Computed properties of KNaTeBr2Cl4 (C2)

KNaTeBr2Cl4 was built from KNaTeBr6 (P312) by replacing 66.7% of the Br by Cl in an ordered pattern.

Our DFT code relaxed the cell in r2SCAN, with our DFT code's soft PAW datasets, plane waves to 500 eV, Gaussian smearing of 0.02 eV. That geometry also served for the hybrid HSE06 (our DFT code). A copy was also relaxed with PBEsol (our DFT code).

Computing times, on virtual CPUs of a shared AMD EPYC server
Method | k-points | One run
r2SCAN (our DFT code) | 4×4×4 | 86 s on 1 CPU
PBEsol (our DFT code) | 4×4×4 | 41 s on 1 CPU
r2SCAN+D3(BJ)-ATM (our DFT code) | 4×4×4 | 53 s on 1 CPU
rMS-RPBEl (VASP) | 4×4×4 | not given
DD-r2SCANH (VASP) | 2×2×2 | not given
HSE06 (our DFT code) | 2×2×2 | 53 s on 1 CPU
One run is the wall time to compute the 9-atom cell from scratch, at fixed geometry with those k-points, plus any analysis of its bands, orbitals and charges, which differs between methods. One run of DD-r2SCANH (VASP) leaves out the run for its permittivity.

Spin-orbit coupling is left out of the properties listed below, though the crystal holds Te. The formation energy's elemental references include the Br2 molecule.

The crystal is monoclinic (C2). Its primitive cell in extended XYZ format, in Å:
9
Lattice="3.4618 6.1243 0.077 3.5729 -6.1885 -0.1539 0.0733 -0.1269 -6.8509" pbc="T T T"
Na 3.536 -2.169 -3.502
K 0.236 0.136 0
Cl 1.368 2.137 -4.816
Cl 4.595 3.798 -4.819
Cl 5.66 1.954 -2.032
Cl 2.608 -0.011 -2.035
Br 4.44 0.079 -5.186
Br 2.361 3.679 -1.665
Te 3.515 1.945 -3.425

At 0 K, r2SCAN finds a vibration that is very soft or unstable.

Property | r2SCAN | HSE06 | PBEsol
Band gap (eV) | 2.97 | 3.45 | 2.77
Formation energy (eV/atom) | −1.321 | n/a | −1.201
Volume per atom (Å³) | 32.95 | n/a | 32.62
Bulk modulus (GPa) | n/a | n/a | 11
Harmonic-mean electron mass (m_e) | 1.177 | n/a | 1.096

In r2SCAN the gap is nearly direct; the valence edge is mainly Br p and Cl p; the conduction edge is mainly Te p and Br p. rMS-RPBEl in the program VASP disagrees on the volume per atom, giving 38.00 Å³. The hybrid DD-r2SCANH in the program VASP disagrees on the band gap, giving 4.65 eV.